Relaxed structures: TaMoN2

One point defect at a time was put into TaMoN2: N vacancy; Ta-on-Mo antisite; C interstitial. The perfect cell has 36 atoms. Its lattice was held, and the atoms relaxed.

A neutral Ta-on-Mo antisite in TaMoN2 (P-3m1), 36-atom cell, relaxed in PBEsol (VASP):
{"group": "R-3m", "cell": {"a": 8.606, "c": 17.202}, "sites": [["Mo", "6c", 0, 0, 0.1668], ["Mo", "18g", 0, 0.3373, 0.5], ["N", "18h", 0.1107, 0.5554, 0.0845], ["N", "18h", 0.1109, 0.2218, 0.7504], ["N", "18h", 0.1111, 0.2221, 0.084], ["Ta", "3a", 0, 0, 0], ["Ta", "3b", 0, 0, 0.5], ["Ta", "6c", 0, 0, 0.3328], ["Ta", "18f", 0, 0.3331, 0]]}

A neutral C interstitial in TaMoN2 (P-3m1), 36-atom cell, relaxed in PBEsol (VASP):
{"group": "R3m", "cell": {"a": 8.606, "c": 17.202}, "sites": [["C", "3a", 0, 0, 0.0231], ["Mo", "9b", 0.2062, 0.1031, 0.2783], ["Mo", "9b", 0.2208, 0.4415, 0.6147], ["Mo", "9b", 0.2217, 0.4434, 0.2799], ["N", "3a", 0, 0, 0.1892], ["N", "3a", 0, 0, 0.5331], ["N", "3a", 0, 0, 0.8638], ["N", "9b", 0.072, 0.536, 0.6914], ["N", "9b", 0.1092, 0.2185, 0.6948], ["N", "9b", 0.1104, 0.2209, 0.3625], ["N", "18c", 0.0024, 0.3351, 0.8634], ["Ta", "9b", 0.2185, 0.1093, 0.4475], ["Ta", "9b", 0.2207, 0.4413, 0.7773], ["Ta", "9b", 0.2221, 0.111, 0.7801]]}
